Relaxed structures: Zr3Fe2Rh

One point defect at a time was put into Zr3Fe2Rh: Zr vacancy (next to 8 Fe and 6 Zr); Rh vacancy. The perfect cell has 24 atoms. Its lattice was held, and the atoms relaxed.

Zr3Fe2Rh (P4/mmm), spin-polarized, relaxed in r2SCAN:
{"group": "P4/mmm", "cell": {"a": 3.219, "c": 9.735}, "sites": [["Fe", "2h", 0.5, 0.5, 0.1694], ["Rh", "1d", 0.5, 0.5, 0.5], ["Zr", "1a", 0, 0, 0], ["Zr", "2g", 0, 0, 0.3256]]}

Zr3Fe2Rh (P4/mmm), spin-polarized, relaxed in r2SCAN+rVV10:
{"group": "P4/mmm", "cell": {"a": 3.209, "c": 9.692}, "sites": [["Fe", "2h", 0.5, 0.5, 0.1692], ["Rh", "1d", 0.5, 0.5, 0.5], ["Zr", "1a", 0, 0, 0], ["Zr", "2g", 0, 0, 0.3254]]}

A neutral Zr vacancy (next to 8 Fe and 6 Zr) in Zr3Fe2Rh (P4/mmm), 24-atom cell, spin-polarized, relaxed in r2SCAN:
{"group": "I4/mmm", "cell": {"a": 6.438, "c": 19.47}, "sites": [["Fe", "16m", 0.2494, 0.2494, 0.4177], ["Rh", "8f", 0.25, 0.25, 0.25], ["Zr", "2b", 0, 0, 0.5], ["Zr", "4c", 0, 0.5, 0], ["Zr", "4e", 0, 0, 0.158], ["Zr", "4e", 0, 0, 0.3322], ["Zr", "8g", 0, 0.5, 0.1635]]}

A neutral Zr vacancy (next to 8 Fe and 6 Zr) in Zr3Fe2Rh (P4/mmm), 24-atom cell, spin-polarized, relaxed in PBEsol:
{"group": "I4/mmm", "cell": {"a": 6.347, "c": 19.068}, "sites": [["Fe", "16m", 0.2398, 0.2398, 0.4155], ["Rh", "8f", 0.25, 0.25, 0.25], ["Zr", "2b", 0, 0, 0.5], ["Zr", "4c", 0, 0.5, 0], ["Zr", "4e", 0, 0, 0.1461], ["Zr", "4e", 0, 0, 0.3343], ["Zr", "8g", 0, 0.5, 0.1622]]}

A neutral Zr vacancy (next to 8 Fe and 6 Zr) in Zr3Fe2Rh (P4/mmm), 24-atom cell, spin-polarized, relaxed in r2SCAN+rVV10:
{"group": "I4/mmm", "cell": {"a": 6.418, "c": 19.384}, "sites": [["Fe", "16m", 0.2497, 0.2497, 0.4177], ["Rh", "8f", 0.25, 0.25, 0.25], ["Zr", "2b", 0, 0, 0.5], ["Zr", "4c", 0, 0.5, 0], ["Zr", "4e", 0, 0, 0.1575], ["Zr", "4e", 0, 0, 0.3325], ["Zr", "8g", 0, 0.5, 0.1634]]}

A neutral Rh vacancy in Zr3Fe2Rh (P4/mmm), 24-atom cell, spin-polarized, relaxed in r2SCAN:
{"group": "I4/mmm", "cell": {"a": 6.438, "c": 19.47}, "sites": [["Fe", "4e", 0, 0, 0.1632], ["Fe", "4e", 0, 0, 0.3327], ["Fe", "8g", 0, 0.5, 0.1647], ["Rh", "2a", 0, 0, 0], ["Rh", "4c", 0, 0.5, 0], ["Zr", "8f", 0.25, 0.25, 0.25], ["Zr", "16m", 0.2472, 0.2472, 0.4136]]}

A neutral Rh vacancy in Zr3Fe2Rh (P4/mmm), 24-atom cell, spin-polarized, relaxed in PBEsol:
{"group": "I4/mmm", "cell": {"a": 6.347, "c": 19.068}, "sites": [["Fe", "4e", 0, 0, 0.1637], ["Fe", "4e", 0, 0, 0.331], ["Fe", "8g", 0, 0.5, 0.1665], ["Rh", "2a", 0, 0, 0], ["Rh", "4c", 0, 0.5, 0], ["Zr", "8f", 0.25, 0.25, 0.25], ["Zr", "16m", 0.2456, 0.2456, 0.4133]]}

A neutral Rh vacancy in Zr3Fe2Rh (P4/mmm), 24-atom cell, spin-polarized, relaxed in r2SCAN+rVV10:
{"group": "I4/mmm", "cell": {"a": 6.418, "c": 19.384}, "sites": [["Fe", "4e", 0, 0, 0.1632], ["Fe", "4e", 0, 0, 0.3325], ["Fe", "8g", 0, 0.5, 0.1648], ["Rh", "2a", 0, 0, 0], ["Rh", "4c", 0, 0.5, 0], ["Zr", "8f", 0.25, 0.25, 0.25], ["Zr", "16m", 0.2469, 0.2469, 0.4137]]}
